Zn5Cu3 (P4/mmm)

Zn5Cu3 was modelled from Au5Cu3 (P4/mmm) by replacing Au by Zn.

r2SCAN: meta-GGA DFT (our DFT code), gave the structure
PBEsol: plane-wave DFT (our DFT code), relaxed for itself
PET-OMAD-S: machine-learned potential, relaxed for itself

Computing times, on virtual CPUs of a shared AMD EPYC server
Method | k-points | One run
r2SCAN (our DFT code) | 14×14×3 | 51 s on 1 CPU
PBEsol (our DFT code) | 14×14×3 | 38 s on 1 CPU
r2SCAN+D3(BJ) (VASP) | 14×14×3 | not given
TM (VASP) | 14×14×3 | not given
HSE06 (our DFT code) | 11×11×3 | 32 s on 6 CPUs
PET-OMAD-S | n/a | under 1 s on 1 CPU
One run is the wall time to compute the 8-atom cell from scratch, at fixed geometry with those k-points, plus any analysis of its bands, orbitals and charges, which differs between methods.

A machine-learned potential finds that this structure, once disturbed, distorts and gains at least 18 meV per atom. The density of states is a broadened average over interpolated bands, and can be 20% or more from the value at the Fermi level itself.

data_Zn5Cu3
_symmetry_space_group_name_H-M 'P4/mmm'
_symmetry_Int_Tables_number 123
_cell_length_a 2.862
_cell_length_b 2.862
_cell_length_c 12.517
_cell_angle_alpha 90
_cell_angle_beta 90
_cell_angle_gamma 90
loop_
_atom_site_label
_atom_site_fract_x
_atom_site_fract_y
_atom_site_fract_z
Cu1 0 0 0
Cu2 0.5 0.5 0.3791
Zn1 0 0 0.5
Zn2 0 0 0.2581
Zn3 0.5 0.5 0.1214

Property | r2SCAN | PBEsol | PET-OMAD-S
Formation energy (eV/atom) | −0.080 | −0.075 | −0.094
Volume per atom (Å³) | 12.81 | 12.67 | 12.66
Bulk modulus (GPa) | n/a | 124 | 113
Density of states at E_F (states/eV per atom) | 0.22 | 0.23 | n/a
Shear modulus (GPa) | n/a | 35 | 49
Debye temperature from elasticity (K) | n/a | 291 | 344
Highest phonon at Γ (cm⁻¹) | n/a | 213 | 232

It has no band gap in r2SCAN. It has none in HSE06 either.

At 0 K, PBEsol finds no imaginary vibration at the zone centre.